Relaxed structures: InGa3TeSe3

In InGa3TeSe3, one Te atom in 4 was replaced by As, Sb or Bi. All runs used one cell of 32 atoms, in which the atoms and the lattice relaxed.

As substituting for Te in InGa3TeSe3 (P3m1), 1 in 4, spin-polarized, relaxed in PBE+D3(BJ):
{"group": "P3m1", "cell": {"a": 7.701, "c": 16.486}, "sites": [["As", "1a", 0, 0, 0.4161], ["Ga", "1a", 0, 0, 0.6803], ["Ga", "1a", 0, 0, 0.8289], ["Ga", "1b", "1/3", "2/3", 0.1564], ["Ga", "3d", 0.3325, 0.1663, 0.1594], ["Ga", "3d", 0.5002, 0.0004, 0.829], ["Ga", "3d", 0.5003, 0.0005, 0.6805], ["In", "1b", "1/3", "2/3", 0.3149], ["In", "3d", 0.3099, 0.155, 0.3179], ["Se", "1a", 0, 0, 0.0883], ["Se", "1b", "1/3", "2/3", 0.6117], ["Se", "1b", "1/3", "2/3", 0.8978], ["Se", "3d", 0.3331, 0.1665, 0.6109], ["Se", "3d", 0.3332, 0.1666, 0.8981], ["Se", "3d", 0.5006, 0.0011, 0.0891], ["Te", "3d", 0.501, 0.0019, 0.417]]}

Sb substituting for Te in InGa3TeSe3 (P3m1), 1 in 4, spin-polarized, relaxed in PBE+D3(BJ):
{"group": "P3m1", "cell": {"a": 7.733, "c": 16.536}, "sites": [["Ga", "1a", 0, 0, 0.6817], ["Ga", "1a", 0, 0, 0.8298], ["Ga", "1b", "1/3", "2/3", 0.1565], ["Ga", "3d", 0.0004, 0.5002, 0.8298], ["Ga", "3d", 0.0008, 0.5004, 0.6817], ["Ga", "3d", 0.3323, 0.1661, 0.1567], ["In", "1b", "1/3", "2/3", 0.3149], ["In", "3d", 0.3125, 0.1563, 0.3148], ["Sb", "1a", 0, 0, 0.4297], ["Se", "1a", 0, 0, 0.0866], ["Se", "1b", "1/3", "2/3", 0.6125], ["Se", "1b", "1/3", "2/3", 0.8984], ["Se", "3d", 0.0001, 0.5, 0.0883], ["Se", "3d", 0.3335, 0.1668, 0.898], ["Se", "3d", 0.3338, 0.1669, 0.6131], ["Te", "3d", 0.5018, 0.0036, 0.4142]]}

Bi substituting for Te in InGa3TeSe3 (P3m1), 1 in 4, spin-polarized, relaxed in PBE+D3(BJ):
{"group": "P3m1", "cell": {"a": 7.721, "c": 16.583}, "sites": [["Bi", "1a", 0, 0, 0.4393], ["Ga", "1a", 0, 0, 0.6836], ["Ga", "1a", 0, 0, 0.8312], ["Ga", "1b", "1/3", "2/3", 0.1561], ["Ga", "3d", 0.0013, 0.5006, 0.8303], ["Ga", "3d", 0.0024, 0.5012, 0.6823], ["Ga", "3d", 0.3308, 0.1654, 0.1549], ["In", "1b", "1/3", "2/3", 0.314], ["In", "3d", 0.3077, 0.1538, 0.313], ["Se", "1a", 0, 0, 0.084], ["Se", "1b", "1/3", "2/3", 0.612], ["Se", "1b", "1/3", "2/3", 0.8996], ["Se", "3d", 0.0013, 0.5006, 0.0875], ["Se", "3d", 0.3329, 0.1665, 0.6142], ["Se", "3d", 0.334, 0.167, 0.8985], ["Te", "3d", 0.5024, 0.0048, 0.4126]]}
